BiAsSb2S6 (Cm)

This crystal was modelled from BiSbSe3 (C2/m; itself made from Sb2Te3 by substitution) by replacing Se by S, then replacing 50% of the Bi by As in an ordered pattern.

r2SCAN+D3(BJ): meta-GGA DFT (our DFT code), gave the structure
G0W0@PBEsol: many-body GW (VASP), at the r2SCAN+D3(BJ) geometry

Computing times, on virtual CPUs of a shared Intel Xeon (Granite Rapids) server
Method | k-points | One run
r2SCAN+D3(BJ) (our DFT code) | 6×6×3 | 3.6 min on 1 CPU
r2SCAN+D3(BJ) (VASP) | 6×6×3 | not given
GLLB-SC (GPAW) | 6×6×3 | not given
HSE06 (VASP) | 4×4×2 | not given
G0W0@PBEsol (VASP) | 3×3×1 | not given
One run is the wall time to compute the 10-atom cell from scratch, at fixed geometry with those k-points, plus any analysis of its bands, orbitals and charges, which differs between methods.

The G0W0@PBEsol k-mesh misses a band edge, which was reached by a step of 0.25 eV along the r2SCAN+D3(BJ) bands. Spin-orbit coupling is left out of the properties listed below, though the crystal holds Bi. The formation energy's elemental references include the S8 molecule. A review of the runs doubts the band gap from LDA (CP2K), as the k-points may have missed a band edge, or a crossing of bands.

The crystal is monoclinic, Cm (No. 8), with a = 14.419 Å, b = 3.749 Å, c = 9.255 Å, β = 95.8°. Its sites are S 2a (0.8503, 0, 0.336), 2a (0.1591, 0, 0.664), 2a (0.4299, 0, 0.647), 2a (0.5562, 0, 0.337), 2a (0.6514, 0, 0.000), 2a (0.3575, 0, 0.003); Sb 2a (0.2470, 0, 0.186), 2a (0.7583, 0, 0.807); As 2a (0.9812, 0, 0.216); Bi 2a (0.0093, 0, 0.805).

Band gap (eV): r2SCAN+D3(BJ) gives 1.02, G0W0@PBEsol gives 1.26
Formation energy (eV/atom): r2SCAN+D3(BJ) gives −0.311
Volume per atom (Å³): r2SCAN+D3(BJ) gives 24.88

In r2SCAN+D3(BJ) the gap is indirect; the valence edge is mainly S p. Local-orbital LDA in the program CP2K disagrees on the band gap, giving 0.40 eV. rVV10 in our DFT code disagrees on the band gap, giving 0.63 eV.

At 0 K, r2SCAN+D3(BJ) finds no imaginary vibration at the zone centre. Its r2SCAN+D3(BJ) energy of mixing from BiSbS3 and AsSbS3 in the C2/m structure is +6 meV/atom.